Computed properties of TiV3O6 (R3)

TiV3O6 was modelled from TiMn3O6 (R3; itself made from Mn2O3 by substitution) by replacing Mn by V.

PBEsol: plane-wave DFT (our DFT code), gave the structure
PET-OMat-S: machine-learned potential, relaxed for itself
r2SCAN: meta-GGA DFT (VASP), at the PBEsol geometry

Computing times, on virtual CPUs of a shared Intel Xeon (Granite Rapids) server
Method | k-points | One run
PBEsol (our DFT code) | 7×7×7 | 2 min on 2 CPUs
r2SCAN (VASP) | 7×7×7 | not given
HSEsol (our DFT code) | 4×4×4 | 3.9 min on 2 CPUs
PET-OMat-S | n/a | under 1 s on 1 CPU
One run is the wall time to compute the 10-atom cell from scratch, at fixed geometry with those k-points, plus any analysis of its bands, orbitals and charges, which differs between methods.

The density of states is a broadened average over interpolated bands, and can be 20% or more from the value at the Fermi level itself. Bulk TiV3O6 was computed with one antiparallel order, which can lower its symmetry. At its relaxed geometry under PBEsol, the parallel order ends about 45 meV per magnetic atom higher, and no other order was tried.

The crystal is trigonal (R3). Its primitive cell in extended XYZ format, in Å:
10
Lattice="2.4445 1.4113 4.6755 -2.4445 1.4113 4.6755 0 -2.8227 4.6755" pbc="T T T"
O -0.758 -1.467 8.181
O 0.882 -1.422 5.832
O -1.672 -0.052 5.832
O 1.649 0.077 8.181
O -0.892 1.39 8.181
O 0.791 1.474 5.832
Ti 0 0 4.851
V 0 0 11.808
V 0 0 2.222
V 0 0 9.213

At 0 K, PET-OMat-S finds no imaginary vibration in a supercell of 80 atoms.

Property | Method and value
Formation energy (eV/atom) | PBEsol gives −2.528
Spin moment per atom (μB) | PBEsol gives 0.12, r2SCAN gives 0.15
Volume per atom (Å³) | PBEsol gives 9.68, PET-OMat-S gives 10.81
Bulk modulus (GPa) | PET-OMat-S gives 188
Density of states at E_F (states/eV per atom) | PBEsol gives 0.58, r2SCAN gives 0.67

It has no band gap in PBEsol, and the states at the Fermi level are mainly V d.